Magnetic moments of Fe9Co3O16 (P-4m2)

The starting structure is that of Co9Cu3O16 (C222), with Co replaced by Fe, and Cu replaced by Co.

Method
VASP relaxed the atoms and the lattice in PBE+U, with PBE PAW potentials (O, Fe_pv, Co), a 520 eV cutoff, Gaussian smearing of 0.05 eV, U = 5.3 eV on Fe d, U = 3.32 eV on Co d and 4×4×3 k-points along the computed cell's own vectors. r2SCAN was run once at that geometry, with no U, from the same starting spins. The spins are collinear and spin–orbit coupling is left out, so no moment has an orbital part. An atom's moment is the part within a sphere round it, so the atoms' moments needn't add up to the cell's. In a test, such moments on V to Ni lay typically 0.2 to 0.4 μB from measured ordered moments. In a test, a search of spin orders like the one below ended with antiparallel spins for three in four known antiferromagnets, and with parallel ones for seven in eight ferromagnets.

Computing times, on virtual CPUs of a shared server
Method | k-points | Work | Runs | Total CPU time
PBE+U (VASP) | 4×4×3 | 1 cell of 28 atoms, relaxed | 28 | 32 h
r2SCAN (VASP) | 4×4×3 | 1 cell of 28 atoms, fixed geometry | 1 | 68 min
A total includes any relaxation, mostly from another method's geometry, and further runs for band edges, spin states, other properties or references, whose cells and meshes can differ.

The PBE+U formation energy is against the pure elements, each relaxed by the same method but with no U on Fe or Co. It includes the fitted corrections of Wang et al. (2021) that the Materials Project uses: −0.687 eV for each O, −2.256 eV for each Fe and −1.638 eV for each Co. In a test on known compounds, such values lay typically 0.05 eV per atom from measured enthalpies, and over 0.18 in one case of ten. It doesn't show whether the crystal is stable against other compounds.

Structure
The crystal is tetragonal (P-4m2). Its 28-atom cell in extended XYZ format, in Å:
28
Lattice="4.2577 -4.2577 0 4.2577 4.2577 0 0 0 8.5728" pbc="T T T"
O 1.142 -1.142 7.423
O 3.116 -3.116 7.423
O 5.241 -0.983 7.587
O 3.274 0.983 7.587
O 3.274 -0.983 0.986
O 5.241 0.983 0.986
O 1.142 1.142 1.15
O 3.116 3.116 1.15
O 5.413 -1.156 3.096
O 3.102 1.156 3.096
O 3.272 -3.272 3.307
O 0.986 -0.986 3.307
O 0.986 0.986 5.266
O 3.272 3.272 5.266
O 5.413 1.156 5.477
O 3.102 -1.156 5.477
Fe 5.326 1.068 7.513
Fe 3.189 -1.068 7.513
Fe 5.326 -1.068 1.059
Fe 3.189 1.068 1.059
Fe 1.062 1.062 3.204
Fe 3.196 3.196 3.204
Fe 4.258 0 4.286
Fe 3.196 -3.196 5.369
Fe 1.062 -1.062 5.369
Co 2.129 2.129 6.431
Co 0 0 0
Co 2.129 -2.129 2.142

Spin moments in μB, in the same order of atoms:
PBE+U: 0.22 0.22 0.22 0.22 0.22 0.22 0.22 0.22 0.24 0.24 0.22 0.22 0.22 0.22 0.24 0.24 4.28 4.28 4.28 4.28 4.28 4.28 −3.64 4.28 4.28 −2.60 −2.59 −2.60
r2SCAN: 0.25 0.25 0.25 0.25 0.25 0.25 0.25 0.25 0.11 0.11 0.25 0.25 0.25 0.25 0.11 0.11 4.06 4.06 4.06 4.06 4.02 4.02 −3.88 4.02 4.02 −2.48 −2.48 −2.48

Results
Net spin moment of the 28-atom cell: PBE+U gives 27.00 μB, r2SCAN gives 25.01 μB
Formation energy: PBE+U gives −1.640 eV/atom
Volume: PBE+U gives 11.10 Å³ per atom

In PBE+U the state given has antiparallel spins that don't cancel, and a gap at the computed k-points. Its spins started with sizes of 5 μB on Fe and 4 μB on Co. The crystal was first relaxed from a start with parallel spins, and two other patterns of signs were then tried at that geometry. The lower lay 88 meV per atom of Co or Fe below the first state, so it was relaxed in its turn and is the one given. The first had parallel spins, with a net moment of 53.00 μB for this cell. An order that wasn't tried may lie lower. The relaxation kept the symmetry of the atoms and their starting spins. Any distortions of under 0.02 Å were then averaged out. The crystal started in the space group C222 and ended in P-4m2. That change may belong to this one state at 0 K, and need not be seen in a sample. r2SCAN reached another spin state than PBE+U did.